Crystal record: RhNiAuZn (F-43m)

This crystal was modelled from PdNiAuZn (F-43m; itself made from PdAuCu2 by substitution) by replacing Pd by Rh.

How was it computed?
Structure relaxed by PBEsol in the program VASP. Also run on that structure: r2SCAN (VASP). Relaxed separately: the machine-learned potential PET-OMat-S.

Computing times, on virtual CPUs of a shared server
Method | k-points | One run
PBEsol (VASP) | 11×11×11 | 2.2 min on 1 CPU
r2SCAN (VASP) | 11×11×11 | 3.6 min on 4 CPUs
PET-OMat-S | n/a | under 1 s on 1 CPU
One run is the wall time to compute the 4-atom cell from scratch, at fixed geometry with those k-points, plus any analysis of its bands, orbitals and charges, which differs between methods.

A machine-learned potential finds that this structure, once disturbed, distorts and gains at least 16 meV per atom. The density of states is a broadened average over interpolated bands, and can be 20% or more from the value at the Fermi level itself. The Fermi velocity is from interpolated bands, which at times puts it 10 to 20% too low. Bulk RhNiAuZn was computed with parallel spins. At its relaxed geometry under PBEsol, the lower of two antiparallel starts ends within 15 meV per magnetic atom, so the true order is left open.

What does the calculation predict?
Property | PBEsol | PET-OMat-S | r2SCAN
Formation energy (eV/atom) | −0.086 | −0.092 | n/a
Spin moment per atom (μB) | 0.16 | n/a | 0.24
Volume per atom (Å³) | 13.46 | 14.07 | n/a
Density of states at E_F (states/eV per atom) | 1.07 | n/a | 0.82
Mean Fermi velocity (10⁵ m/s) | 1.8 | n/a | 2.3

It has no band gap in PBEsol, and the states at the Fermi level are mainly Ni d and Rh d.

What is known of its stability?
At 0 K, PET-OMat-S finds it unstable against strain.

Where are the atoms?
The crystal is cubic (F-43m). Its primitive cell in extended XYZ format, in Å:
4
Lattice="0 2.9973 2.9973 2.9973 0 2.9973 2.9973 2.9973 0" pbc="T T T"
Ni 1.499 1.499 1.499
Zn 4.496 4.496 4.496
Rh 2.997 2.997 2.997
Au 0 0 0